Crystal record: Li4Fe3Ge (R32)

The starting structure is that of Li4Pt3Si (R32), with Pt replaced by Fe, and Si replaced by Ge.

Method
VASP relaxed the atoms and the lattice in PBE, with PBE PAW potentials (Li_sv, Fe_pv, Ge_d), a 520 eV cutoff, Gaussian smearing of 0.1 eV and 5×5×5 k-points along the computed cell's own vectors. The spins are collinear and spin–orbit coupling is left out, so no moment has an orbital part. An atom's moment is the part within a sphere round it, so the atoms' moments needn't add up to the cell's. In a test, such moments on V to Ni lay typically 0.2 to 0.4 μB from measured ordered moments. In a test, a search of spin orders like the one below ended with antiparallel spins for three in four known antiferromagnets, and with parallel ones for seven in eight ferromagnets.

Computing times, on virtual CPUs of a shared Intel Xeon server
Method | k-points | Work | Runs | Total CPU time
PBE (VASP) | 5×5×5 | 1 cell of 16 atoms, relaxed | 7 | 2.1 h
A total includes any relaxation, mostly from another method's geometry, and further runs for band edges, spin states, other properties or references, whose cells and meshes can differ.

A machine-learned potential finds that the relaxed structure, once disturbed, distorts and gains about 43 meV per atom or more. The PBE formation energy is against the pure elements, each relaxed by the same method, and has no fitted corrections. In a test on known compounds, such values lay typically 0.05 eV per atom from measured enthalpies, and over 0.18 in one case of ten.

Results
Net spin moment of the 16-atom cell: PBE gives 13.25 μB
Formation energy: PBE gives 0.192 eV/atom
Volume: PBE gives 14.30 Å³ per atom

In PBE the state given has parallel spins, and no gap or one of under 0.1 eV. Its spins started with sizes of 3 μB on Fe. The crystal was first relaxed from a start with parallel spins, and two other patterns of signs were then tried at that geometry. The first state is the one given. The nearest other had antiparallel spins that don't cancel, with a net moment of 9.58 μB for this cell, and lay 25 meV per atom of Fe above it. An order that wasn't tried may lie lower. The relaxation kept the symmetry of the atoms and their starting spins. Any distortions of under 0.02 Å were then averaged out.

As the formation energy is positive, the crystal is unstable against its elements in this method.

Structure
The crystal is trigonal, R32 (No. 155, hexagonal axes), with a = 7.255 Å, c = 15.064 Å. These and the sites are of the conventional cell, and the computed one has 16 atoms.

Element | Site | Position | Spin moment in PBE (μB)
Li | 6c | 0, 0, 0.2897 | −0.02
Li | 18f | 0.0654, 0.4226, 0.0847 | −0.02
Fe | 9e | 0, 0.6185, 1/2 | 2.24
Fe | 9d | 0, 0.7774, 0 | 2.46
Ge | 6c | 0, 0, 0.1235 | −0.09